Relaxed structures: ScAl3O6

Biaxial strain was applied to ScAl3O6 in the (100) plane. Positive strain is tensile. Indices refer to the conventional cell of the ordered crystal (Cm). The atoms and the rest of the lattice relaxed, so that the only stress is the imposed one.

ScAl3O6 (Cm), -0.5% biaxial strain in the (100) plane, relaxed in PBE (VASP):
{"group": "Cm", "cell": {"a": 10.964, "b": 2.945, "c": 6.353, "beta": 105.77}, "sites": [["Al", "2a", 0.1537, 0.5, 0.3288], ["Al", "2a", 0.3441, 0, 0.6537], ["Al", "2a", 0.3765, 0.5, 0.1812], ["O", "2a", 0.0091, 0.5, 0.7848], ["O", "2a", 0.1635, 0, 0.523], ["O", "2a", 0.2014, 0, 0.1557], ["O", "2a", 0.3014, 0.5, 0.8673], ["O", "2a", 0.3424, 0.5, 0.4618], ["O", "2a", 0.4775, 0, 0.2177], ["Sc", "2a", 0.1303, 0, 0.8259]]}

ScAl3O6 (Cm), +0.5% biaxial strain in the (100) plane, relaxed in PBE (VASP):
{"group": "Cm", "cell": {"a": 10.894, "b": 2.974, "c": 6.417, "beta": 106.06}, "sites": [["Al", "2a", 0.1535, 0.5, 0.3301], ["Al", "2a", 0.3446, 0, 0.6503], ["Al", "2a", 0.3756, 0.5, 0.1803], ["O", "2a", 0.01, 0.5, 0.7847], ["O", "2a", 0.1634, 0, 0.523], ["O", "2a", 0.2012, 0, 0.1565], ["O", "2a", 0.3007, 0.5, 0.8683], ["O", "2a", 0.3426, 0.5, 0.4619], ["O", "2a", 0.4766, 0, 0.2177], ["Sc", "2a", 0.1319, 0, 0.8272]]}

ScAl3O6 (Cm), +1% biaxial strain in the (100) plane, relaxed in PBE (VASP):
{"group": "Cm", "cell": {"a": 10.863, "b": 2.989, "c": 6.449, "beta": 106.21}, "sites": [["Al", "2a", 0.1533, 0.5, 0.3306], ["Al", "2a", 0.3449, 0, 0.6483], ["Al", "2a", 0.3753, 0.5, 0.1798], ["O", "2a", 0.0104, 0.5, 0.7843], ["O", "2a", 0.1636, 0, 0.5231], ["O", "2a", 0.2007, 0, 0.1569], ["O", "2a", 0.3003, 0.5, 0.8693], ["O", "2a", 0.3427, 0.5, 0.4618], ["O", "2a", 0.4761, 0, 0.2181], ["Sc", "2a", 0.1327, 0, 0.8278]]}

ScAl3O6 (Cm), +1% biaxial strain in the (100) plane, other dimensions held, relaxed in PBE (VASP):
{"group": "Cm", "cell": {"a": 10.936, "b": 2.989, "c": 6.449, "beta": 106.06}, "sites": [["Al", "2a", 0.1535, 0.5, 0.3302], ["Al", "2a", 0.345, 0, 0.6481], ["Al", "2a", 0.3765, 0.5, 0.1802], ["O", "2a", 0.0101, 0.5, 0.7822], ["O", "2a", 0.1646, 0, 0.5243], ["O", "2a", 0.1987, 0, 0.1567], ["O", "2a", 0.3006, 0.5, 0.8706], ["O", "2a", 0.3422, 0.5, 0.4606], ["O", "2a", 0.4764, 0, 0.2191], ["Sc", "2a", 0.1323, 0, 0.8279]]}
